Relaxed structures: Ti4MoC4

Films of Ti4MoC4 with (001) faces were cut to different thicknesses. Each has the bulk's composition, and bare surfaces. Indices refer to the conventional cell of the ordered crystal (I4/m). The in-plane lattice was held at the bulk's, and all atoms relaxed.

Ti4MoC4 (I4/m), relaxed in r2SCAN+SOC:
{"group": "I4/m", "cell": {"a": 6.8, "c": 4.345}, "sites": [["C", "8h", 0.0978, 0.7023, 0], ["Mo", "2a", 0, 0, 0], ["Ti", "8h", 0.1089, 0.6893, 0.5]]}

The (001) surface of Ti4MoC4 (I4/m), 4.3 Å film, relaxed in r2SCAN:
18
Lattice="6.7995 0 0 0 6.7995 0 0 0 15.1533" pbc="T T F"
C 4.089 1.36 6.442
C 1.36 2.71 6.442
C 5.44 4.089 6.442
C 2.71 5.44 6.442
Ti 2.134 0.737 6.563
Ti 6.063 2.134 6.563
Ti 0.737 4.665 6.563
Ti 4.665 6.063 6.563
Mo 3.4 3.4 6.737
Mo 0 0 8.416
Ti 4.137 1.266 8.59
Ti 1.266 2.663 8.59
Ti 5.534 4.137 8.59
Ti 2.663 5.534 8.59
C 2.04 0.69 8.711
C 6.11 2.04 8.711
C 0.69 4.759 8.711
C 4.759 6.11 8.711

The (001) surface of Ti4MoC4 (I4/m), 4.3 Å film, relaxed in PBEsol:
18
Lattice="6.7504 0 0 0 6.7504 0 0 0 15.1533" pbc="T T F"
C 4.059 1.351 6.444
C 1.351 2.691 6.444
C 5.399 4.059 6.444
C 2.691 5.399 6.444
Ti 2.116 0.729 6.571
Ti 6.022 2.116 6.571
Ti 0.729 4.634 6.571
Ti 4.634 6.022 6.571
Mo 3.375 3.375 6.725
Mo 0 0 8.428
Ti 4.104 1.259 8.583
Ti 1.259 2.647 8.583
Ti 5.492 4.104 8.583
Ti 2.647 5.492 8.583
C 2.024 0.684 8.709
C 6.066 2.024 8.709
C 0.684 4.727 8.709
C 4.727 6.066 8.709

The (001) surface of Ti4MoC4 (I4/m), 4.3 Å film, relaxed in r2SCAN+SOC:
18
Lattice="6.8 0 0 0 6.8 0 0 0 15.1533" pbc="T T F"
C 4.09 1.36 6.442
C 1.36 2.71 6.442
C 5.44 4.09 6.442
C 2.71 5.44 6.442
Ti 2.135 0.737 6.563
Ti 6.063 2.135 6.563
Ti 0.737 4.665 6.563
Ti 4.665 6.063 6.563
Mo 3.4 3.4 6.737
Mo 0 0 8.416
Ti 4.137 1.265 8.59
Ti 1.265 2.663 8.59
Ti 5.535 4.137 8.59
Ti 2.663 5.535 8.59
C 2.04 0.69 8.711
C 6.11 2.04 8.711
C 0.69 4.76 8.711
C 4.76 6.11 8.711

The (001) surface of Ti4MoC4 (I4/m), 6.5 Å film, relaxed in r2SCAN:
27
Lattice="6.7995 0 0 0 6.7995 0 0 0 17.3066" pbc="T T F"
C 4.086 1.369 6.443
C 1.369 2.713 6.443
C 5.43 4.086 6.443
C 2.713 5.43 6.443
Ti 2.144 0.738 6.579
Ti 6.061 2.144 6.579
Ti 0.738 4.655 6.579
Ti 4.655 6.061 6.579
Mo 3.4 3.4 6.793
Mo 0 0 8.653
C 2.049 0.69 8.653
Ti 4.123 1.301 8.653
C 6.11 2.049 8.653
Ti 1.301 2.676 8.653
Ti 5.498 4.123 8.653
C 0.69 4.751 8.653
Ti 2.676 5.498 8.653
C 4.751 6.11 8.653
Mo 3.4 3.4 10.514
Ti 2.144 0.738 10.727
Ti 6.061 2.144 10.727
Ti 0.738 4.655 10.727
Ti 4.655 6.061 10.727
C 4.086 1.369 10.864
C 1.369 2.713 10.864
C 5.43 4.086 10.864
C 2.713 5.43 10.864

The (001) surface of Ti4MoC4 (I4/m), 6.5 Å film, relaxed in PBEsol:
27
Lattice="6.7504 0 0 0 6.7504 0 0 0 17.3066" pbc="T T F"
C 4.055 1.362 6.452
C 1.362 2.695 6.452
C 5.388 4.055 6.452
C 2.695 5.388 6.452
Ti 2.124 0.729 6.591
Ti 6.021 2.124 6.591
Ti 0.729 4.627 6.591
Ti 4.627 6.021 6.591
Mo 3.375 3.375 6.79
Mo 0 0 8.653
C 2.034 0.688 8.653
Ti 4.091 1.29 8.653
C 6.063 2.034 8.653
Ti 1.29 2.659 8.653
Ti 5.461 4.091 8.653
C 0.688 4.716 8.653
Ti 2.659 5.461 8.653
C 4.716 6.063 8.653
Mo 3.375 3.375 10.517
Ti 2.124 0.729 10.715
Ti 6.021 2.124 10.715
Ti 0.729 4.627 10.715
Ti 4.627 6.021 10.715
C 4.055 1.362 10.854
C 1.362 2.695 10.854
C 5.388 4.055 10.854
C 2.695 5.388 10.854

The (001) surface of Ti4MoC4 (I4/m), 6.5 Å film, relaxed in r2SCAN+SOC:
27
Lattice="6.8 0 0 0 6.8 0 0 0 17.3066" pbc="T T F"
C 4.087 1.369 6.442
C 1.369 2.713 6.442
C 5.431 4.087 6.442
C 2.713 5.431 6.442
Ti 2.144 0.739 6.579
Ti 6.061 2.144 6.579
Ti 0.739 4.656 6.579
Ti 4.656 6.061 6.579
Mo 3.4 3.4 6.79
Mo 0 0 8.653
C 2.049 0.69 8.653
Ti 4.124 1.301 8.653
C 6.11 2.049 8.653
Ti 1.301 2.676 8.653
Ti 5.499 4.124 8.653
C 0.69 4.751 8.653
Ti 2.676 5.499 8.653
C 4.751 6.11 8.653
Mo 3.4 3.4 10.516
Ti 2.144 0.739 10.727
Ti 6.061 2.144 10.727
Ti 0.739 4.656 10.727
Ti 4.656 6.061 10.727
C 4.087 1.369 10.864
C 1.369 2.713 10.864
C 5.431 4.087 10.864
C 2.713 5.431 10.864

The (001) surface of Ti4MoC4 (I4/m), 8.6 Å film, relaxed in r2SCAN:
36
Lattice="6.7995 0 0 0 6.7995 0 0 0 19.4599" pbc="T T F"
C 4.09 1.369 6.411
C 1.369 2.709 6.411
C 5.43 4.09 6.411
C 2.709 5.43 6.411
Ti 2.15 0.742 6.57
Ti 6.058 2.15 6.57
Ti 0.742 4.649 6.57
Ti 4.649 6.058 6.57
Mo 3.4 3.4 6.696
Mo 0 0 8.491
C 2.044 0.68 8.657
Ti 4.123 1.303 8.667
C 6.119 2.044 8.657
Ti 1.303 2.677 8.667
Ti 5.497 4.123 8.667
C 0.68 4.756 8.657
Ti 2.677 5.497 8.667
C 4.756 6.119 8.657
Ti 2.097 0.723 10.793
C 4.08 1.356 10.803
Ti 6.076 2.097 10.793
C 1.356 2.719 10.803
C 5.443 4.08 10.803
Ti 0.723 4.702 10.793
C 2.719 5.443 10.803
Ti 4.702 6.076 10.793
Mo 3.4 3.4 10.969
Mo 0 0 12.764
Ti 4.142 1.249 12.89
Ti 1.249 2.658 12.89
Ti 5.55 4.142 12.89
Ti 2.658 5.55 12.89
C 2.03 0.69 13.049
C 6.109 2.03 13.049
C 0.69 4.769 13.049
C 4.769 6.109 13.049

The (001) surface of Ti4MoC4 (I4/m), 8.6 Å film, relaxed in PBEsol:
36
Lattice="6.7504 0 0 0 6.7504 0 0 0 19.4599" pbc="T T F"
C 4.059 1.36 6.436
C 1.36 2.691 6.436
C 5.391 4.059 6.436
C 2.691 5.391 6.436
Ti 2.129 0.731 6.593
Ti 6.019 2.129 6.593
Ti 0.731 4.621 6.593
Ti 4.621 6.019 6.593
Mo 3.375 3.375 6.711
Mo 0 0 8.542
C 2.03 0.676 8.663
Ti 4.091 1.297 8.674
C 6.074 2.03 8.663
Ti 1.297 2.659 8.674
Ti 5.453 4.091 8.674
C 0.676 4.721 8.663
Ti 2.659 5.453 8.674
C 4.721 6.074 8.663
Ti 2.078 0.716 10.786
C 4.051 1.346 10.797
Ti 6.035 2.078 10.786
C 1.346 2.699 10.797
C 5.405 4.051 10.797
Ti 0.716 4.672 10.786
C 2.699 5.405 10.797
Ti 4.672 6.035 10.786
Mo 3.375 3.375 10.918
Mo 0 0 12.749
Ti 4.107 1.246 12.867
Ti 1.246 2.644 12.867
Ti 5.504 4.107 12.867
Ti 2.644 5.504 12.867
C 2.015 0.684 13.024
C 6.067 2.015 13.024
C 0.684 4.735 13.024
C 4.735 6.067 13.024

The (001) surface of Ti4MoC4 (I4/m), 8.6 Å film, relaxed in r2SCAN+SOC:
36
Lattice="6.8 0 0 0 6.8 0 0 0 19.4599" pbc="T T F"
C 4.091 1.369 6.411
C 1.369 2.709 6.411
C 5.431 4.091 6.411
C 2.709 5.431 6.411
Ti 2.15 0.742 6.57
Ti 6.058 2.15 6.57
Ti 0.742 4.65 6.57
Ti 4.65 6.058 6.57
Mo 3.4 3.4 6.695
Mo 0 0 8.492
C 2.044 0.68 8.657
Ti 4.123 1.303 8.667
C 6.12 2.044 8.657
Ti 1.303 2.677 8.667
Ti 5.497 4.123 8.667
C 0.68 4.756 8.657
Ti 2.677 5.497 8.667
C 4.756 6.12 8.657
Ti 2.097 0.723 10.793
C 4.08 1.356 10.803
Ti 6.077 2.097 10.793
C 1.356 2.72 10.803
C 5.444 4.08 10.803
Ti 0.723 4.703 10.793
C 2.72 5.444 10.803
Ti 4.703 6.077 10.793
Mo 3.4 3.4 10.968
Mo 0 0 12.765
Ti 4.142 1.25 12.89
Ti 1.25 2.658 12.89
Ti 5.55 4.142 12.89
Ti 2.658 5.55 12.89
C 2.031 0.691 13.049
C 6.109 2.031 13.049
C 0.691 4.769 13.049
C 4.769 6.109 13.049
